Relaxed structures: Fe

Biaxial strain was applied to pure Fe in the (111) plane. Positive strain is tensile. The atoms and the rest of the lattice relaxed, so that the only stress is the imposed one.

Fe (Im-3m), +1.5% biaxial strain in the (111) plane, spin-polarized, relaxed in PBEsol (VASP):
{"group": "R-3m", "cell": {"a": 3.997, "c": 2.39}, "sites": [["Fe", "3a", 0, 0, 0]]}

Fe (Im-3m), +1.5% biaxial strain in the (111) plane, spin-polarized, relaxed in LDA (CP2K):
{"group": "R-3m", "cell": {"a": 3.974, "c": 2.373}, "sites": [["Fe", "3a", 0, 0, 0]]}

Fe (Im-3m), +3% biaxial strain in the (111) plane, spin-polarized, relaxed in PBEsol (VASP):
{"group": "R-3m", "cell": {"a": 4.056, "c": 2.373}, "sites": [["Fe", "3a", 0, 0, 0]]}

Fe (Im-3m), +3% biaxial strain in the (111) plane, spin-polarized, relaxed in LDA (CP2K):
{"group": "R-3m", "cell": {"a": 4.033, "c": 2.353}, "sites": [["Fe", "3a", 0, 0, 0]]}

Fe (Im-3m), +4.5% biaxial strain in the (111) plane, spin-polarized, relaxed in PBEsol (VASP):
{"group": "R-3m", "cell": {"a": 4.115, "c": 2.358}, "sites": [["Fe", "3a", 0, 0, 0]]}

Fe (Im-3m), +4.5% biaxial strain in the (111) plane, spin-polarized, relaxed in LDA (CP2K):
{"group": "R-3m", "cell": {"a": 4.092, "c": 2.338}, "sites": [["Fe", "3a", 0, 0, 0]]}

Fe (Im-3m), +4.5% biaxial strain in the (111) plane, other dimensions held, spin-polarized, relaxed in PBEsol (VASP):
{"group": "R-3m", "cell": {"a": 4.115, "c": 2.411}, "sites": [["Fe", "3a", 0, 0, 0]]}

Fe (Im-3m), +4.5% biaxial strain in the (111) plane, other dimensions held, spin-polarized, relaxed in LDA (CP2K):
{"group": "R-3m", "cell": {"a": 4.092, "c": 2.398}, "sites": [["Fe", "3a", 0, 0, 0]]}
